Magnetic moments of Pr3Ni4Pb4 (Immm)

The starting structure is that of Ho3Ag4Sn4 (Immm), with Ho replaced by Pr, Ag replaced by Ni, and Sn replaced by Pb.

Method
VASP relaxed the atoms and the lattice in PBE, with PBE PAW potentials (Ni_pv, Pr_3, Pb_d), a 520 eV cutoff, Gaussian smearing of 0.1 eV and 6×6×6 k-points along the computed cell's own vectors. The spins are collinear and spin–orbit coupling is left out, so no moment has an orbital part. An atom's moment is the part within a sphere round it, so the atoms' moments needn't add up to the cell's.

Computing times, on virtual CPUs of a shared Intel Xeon server
Method | k-points | Work | Runs | Total CPU time
PBE (VASP) | 6×6×6 | 1 cell of 11 atoms, relaxed | 7 | 14 h
A total includes any relaxation, mostly from another method's geometry, and further runs for band edges, spin states, other properties or references, whose cells and meshes can differ.

The 4f electrons of Pr are frozen in the core, as in Pr³⁺, so no computed moment includes theirs. By Hund's rules the free ion has 3.2 μB, from spin and orbit together, and a crystal's field can lower that. The PBE formation energy is against the pure elements, each relaxed by the same method, and has no fitted corrections. In a test on known compounds, such values lay typically 0.05 eV per atom from measured enthalpies, and over 0.18 in one case of ten. It doesn't show whether the crystal is stable against other compounds.

Structure
The crystal is orthorhombic, Immm (No. 71), with a = 4.642 Å, b = 7.163 Å, c = 14.908 Å. These and the sites are of the conventional cell, and the computed one has 11 atoms.

Element | Site | Position | Spin moment in PBE, without the 4f electrons of Pr (μB)
Ni | 8l | 0, 0.3171, 0.3241 | 0.00
Pr | 4j | 0, 1/2, 0.1338 | 0.00
Pr | 2a | 0, 0, 0 | 0.00
Pb | 4h | 0, 0.2076, 1/2 | 0.00
Pb | 4i | 0, 0, 0.2172 | 0.00

Results
Property | Method and value
Net spin moment of the 11-atom cell, without the 4f electrons of Pr | PBE gives 0.00 μB
Formation energy | PBE gives −0.261 eV/atom
Volume | PBE gives 22.53 Å³ per atom

In PBE the state given has no atom with a moment of 0.1 μB or more, and no gap or one of under 0.1 eV. Its spins started with sizes of 1.5 μB on Ni. The crystal was first relaxed from a start with parallel spins, and two other patterns of signs were then tried at that geometry. Both ended with much the same moments as the first. An order that wasn't tried may lie lower. The relaxation kept the symmetry of the atoms and their starting spins. Any distortions of under 0.02 Å were then averaged out.